Relaxed structures: LaNa3Te3

In LaNa3Te3, every Te atom was replaced by S or Se. Each began in the structure of LaNa3Te3, and the atoms and the lattice relaxed within its symmetry.

LaNa3Te3 (R-3), relaxed in r2SCAN (VASP):
{"group": "R-3", "cell": {"a": 8.676, "c": 22.981}, "sites": [["La", "6c", 0, 0, 0.3343], ["Na", "18f", 0.0104, 0.7182, 0.1175], ["Te", "18f", 0.0066, 0.6303, 0.9219]]}

LaNa3Te3 (R-3), relaxed in PBEsol (VASP):
{"group": "R-3", "cell": {"a": 8.648, "c": 22.51}, "sites": [["La", "6c", 0, 0, 0.3347], ["Na", "18f", 0.0098, 0.2889, 0.1159], ["Te", "18f", 0.0067, 0.378, 0.9229]]}

LaNa3S3 (R-3), relaxed in PBEsol (VASP):
{"group": "R-3", "cell": {"a": 7.753, "c": 20.308}, "sites": [["La", "6c", 0, 0, 0.3335], ["Na", "18f", 0.0127, 0.7268, 0.1162], ["S", "18f", 0.0077, 0.6248, 0.9219]]}

LaNa3Se3 (R-3), relaxed in PBEsol (VASP):
{"group": "R-3", "cell": {"a": 8.073, "c": 21.114}, "sites": [["La", "6c", 0, 0, 0.3339], ["Na", "18f", 0.0115, 0.7249, 0.116], ["Se", "18f", 0.0072, 0.6261, 0.9223]]}
